Orthorhombic V3W3Cr2 from first principles

The starting structure is a calculated one from the Alexandria database (agm005579653).

r2SCAN: meta-GGA DFT (our DFT code), gave the structure
HSE06: hybrid DFT (our DFT code), at the r2SCAN geometry
PBEsol: plane-wave DFT (our DFT code), relaxed for itself
PET-OMat-S: machine-learned potential, relaxed for itself

Computing times, on virtual CPUs of a shared AMD EPYC server
Method | k-points | One run
r2SCAN (our DFT code) | 9×9×9 | 1.7 min on 1 CPU
r2SCAN (VASP) | 9×9×9 | not given
PBEsol (our DFT code) | 9×9×9 | 54 s on 1 CPU
r2SCAN (our DFT code, second run) | 9×9×9 | 52 s on 1 CPU
HSE06 (our DFT code) | 9×9×9 | 48 s on 12 CPUs
PET-OMat-S | n/a | under 1 s on 1 CPU
One run is the wall time to compute the 8-atom cell from scratch, at fixed geometry with those k-points, plus any analysis of its bands, orbitals and charges, which differs between methods.

The properties listed below are for a state with no moment on Cr. HSE06 tends to make a metal's bands too wide and its moments too large, so a GGA is often nearer to measurement. The density of states is a broadened average over interpolated bands, and can be 20% or more from the value at the Fermi level itself.

Property | r2SCAN | HSE06 | PBEsol | PET-OMat-S
Formation energy (eV/atom) | 0.002 | n/a | −0.060 | −0.049
Volume per atom (Å³) | 13.77 | n/a | 13.54 | 14.01
Bulk modulus (GPa) | n/a | n/a | 265 | 238
Density of states at E_F (states/eV per atom) | 0.57 | 0.46 | 0.57 | n/a
Shear modulus (GPa) | n/a | n/a | 102 | 81
Debye temperature from elasticity (K) | n/a | n/a | 402 | 360
Highest phonon at Γ (cm⁻¹) | n/a | n/a | 324 | 304

It has no band gap in r2SCAN, and the states at the Fermi level are mainly V d and Cr d. It has none in HSE06 either.

At 0 K, PBEsol finds no imaginary vibration at the zone centre.

The crystal is orthorhombic (Immm). Its primitive cell in POSCAR format:
V3W3Cr2
1.0
-4.2364 0 0
0 4.2951 0
2.1182 -2.1475 -6.055
V Cr W
3 2 3
Direct
0 0 0
0.1286 0.6286 0.2571
0.8714 0.3714 0.7429
0.7509 0.7509 0.5018
0.2491 0.2491 0.4982
0.5 0.5 0
0.3697 0.8697 0.7393
0.6303 0.1303 0.2607